CrFeIr6 (Pmma)

CrFeIr6 was built from CrIr3 (Pm-3m) by making a 2 + 2 superlattice of Cr and Fe (110) planes.

We optimised the atoms and lattice with plane-wave PBEsol in VASP, keeping the symmetry. We then ran r2SCAN+SOC (VASP) on the result.

Computing times, on virtual CPUs of a shared Intel Xeon server
Method | k-points | One run
PBEsol (VASP) | 8×6×3 | not given
r2SCAN+SOC (VASP) | 8×6×3 | not given
SCAN (GPAW) | 8×6×3 | 23 min on 8 CPUs
PBEsol+DMFT (w2dynamics) | 10×6×4 | not given
One run is the wall time to compute the 16-atom cell from scratch, at fixed geometry with those k-points, plus any analysis of its bands, orbitals and charges, which differs between methods. DMFT's k-points and times are for primitive cells, which can have fewer atoms, and one run covers its bands and all the iterations of its loop.

In a related crystal, the magnetocrystalline anisotropy (positive for an easy axis) still moved with levels on about a quarter more k-points along each axis than its usual fine mesh. The anisotropy is the energy with the spins across an axis, as a mean over such directions, less that with them along it. Here that axis is the orthorhombic axis of 10.69 Å. It is the spin-orbit part alone, with no dipolar or shape energy, for a perfectly ordered crystal at 0 K, from the magnetic force theorem on a finer k-mesh than the one listed (in the first method, 17×12×6). In tests on 17 metals, PBEsol gave the measured sign for 16, but came within a factor of two for only 10. Bulk CrFeIr6 (2 + 2 superlattice) was computed with parallel spins. At its relaxed geometry under PBEsol, one antiparallel start ends about 65 meV per magnetic atom lower, so the moment, gap and stability given are not the ground state's.

Property | PBEsol | r2SCAN+SOC
Formation energy (eV/atom) | −0.125 | n/a
Spin moment per atom (μB) | 0.47 | 0.58
Volume per atom (Å³) | 13.47 | n/a
Magnetocrystalline anisotropy (positive for an easy axis), in meV/atom | 0.223 | n/a

It has no band gap in PBEsol, and the states at the Fermi level are mainly Ir d and Fe d. Dynamical mean-field theory (PBEsol+DMFT in w2dynamics; U = 4.5 eV and J = 0.7 eV on Cr d; U = 6.6 eV and J = 0.82 eV on Fe d) describes the paramagnet at 600 K. Such results depend on U and J. The paramagnet is a metal whose quasiparticles are damped, so its mass enhancement is rough. It has a mass enhancement of 1.7 and unscreened d moments of up to 1.4 μB.

At 0 K, the machine-learned potential SevenNet-0 finds no imaginary vibration in a supercell of 64 atoms.

data_CrFeIr6
_symmetry_space_group_name_H-M 'Pmma'
_symmetry_Int_Tables_number 51
_cell_length_a 5.34
_cell_length_b 3.776
_cell_length_c 10.687
_cell_angle_alpha 90
_cell_angle_beta 90
_cell_angle_gamma 90
loop_
_atom_site_label
_atom_site_fract_x
_atom_site_fract_y
_atom_site_fract_z
Fe1 0.25 0 0.3756
Cr1 0.75 0 0.128
Ir1 0 0.5 0.5
Ir2 0 0.5 0
Ir3 0.5013 0.5 0.2484
Ir4 0.25 0 0.6266
Ir5 0.25 0 0.123